Trigonal RbScS2O8 from first principles

The starting structure is a calculated one from the Materials Cloud three-dimensional crystals database, as copied in the data set Massive Atomic Diversity.

Our DFT code relaxed the cell in r2SCAN, with our DFT code's soft PAW datasets, plane waves to 500 eV, Gaussian smearing of 0.02 eV. That geometry also served for the hybrid HSE06 (VASP) and the hybrid PBE0-1/3+SOC (our DFT code). A copy was also relaxed with PBEsol (VASP).

Computing times, on virtual CPUs of a shared AMD EPYC server
Method | k-points | One run
r2SCAN (our DFT code) | 6×6×3 | 28 s on 1 CPU
PBEsol (VASP) | 6×6×3 | not given
r2SCAN+D3(BJ)-ATM (our DFT code) | 6×6×3 | 15 s on 1 CPU
TASK (VASP) | 6×6×3 | not given
HSE06 (VASP) | 3×3×2 | not given
PBE0-1/3+SOC (our DFT code) | 3×3×2 | 2.7 min on 2 CPUs
HSE06+BSE (VASP) | 6×6×3 | not given
One run is the wall time to compute the 12-atom cell from scratch, at fixed geometry with those k-points, plus any analysis of its bands, orbitals and charges, which differs between methods. The time of a method with +BSE in its name includes its semilocal bands and screening, but not the run whose gap it borrows.

The formation energy's elemental references include the S8 molecule. PBE0-1/3 is a global hybrid on PBE, with a third of exact exchange in place of PBE0's quarter. PBE0-1/3 typically makes a semiconductor's gap 1.1 eV too wide.

Property | r2SCAN | HSE06 | PBEsol | PBE0-1/3+SOC
Band gap (eV) | 4.75 | 6.22 | 4.20 | 7.91
Formation energy (eV/atom) | −2.217 | n/a | −2.167 | n/a
Volume per atom (Å³) | 15.95 | n/a | 15.92 | n/a
Mean static permittivity | 7.1 | n/a | 8.0 | n/a
Mean electronic permittivity | 2.49 | n/a | 2.64 | n/a
Highest TO phonon at Γ (cm⁻¹) | 1299 | n/a | 1243 | n/a

In r2SCAN the valence edge is mainly O p; the conduction edge is mainly Sc d. Excitons were added by the Bethe-Salpeter equation (HSE06+BSE, in VASP), on PBEsol bands moved rigidly to the gap of HSE06. In tests, such excitons' binding energies lay up to 35% above those of published calculations. The ions are held still. In a polar crystal their screening weakens the real binding, at times severalfold if it is well under 1 eV. The equation's k-mesh and limited bands can put its refractive index 5% off, or 10% near the absorption edge. HSE06's gap is often 1 to 3 eV too narrow in a wide-gap crystal, and about 1 eV in a thin film, which puts the excitons too low by as much, and an index up to 15% too high. In HSE06+BSE, the lowest direct exciton's binding energy is 1.46 eV, the lowest bright exciton's energy is 5.10 eV and the mean refractive index at 589 nm is 1.67. The binding energy counts from the smallest direct gap, and that exciton is dark or weak.

At 0 K, r2SCAN finds it unstable, with imaginary vibration at the zone centre (down to 84i cm⁻¹).

The crystal is trigonal (P-3m1). Its primitive cell in POSCAR format:
RbScS2O8
1.0
5.2612 0 0
-2.6306 4.5564 0
0 0 7.982
O S Sc Rb
8 2 1 1
Direct
0.3333 0.6667 0.0967
0.6667 0.3333 0.9033
0.1809 0.8191 0.3431
0.8191 0.1809 0.6569
0.1809 0.3619 0.3431
0.8191 0.6381 0.6569
0.6381 0.8191 0.3431
0.3619 0.1809 0.6569
0.3333 0.6667 0.2778
0.6667 0.3333 0.7222
0 0 0.5
0 0 0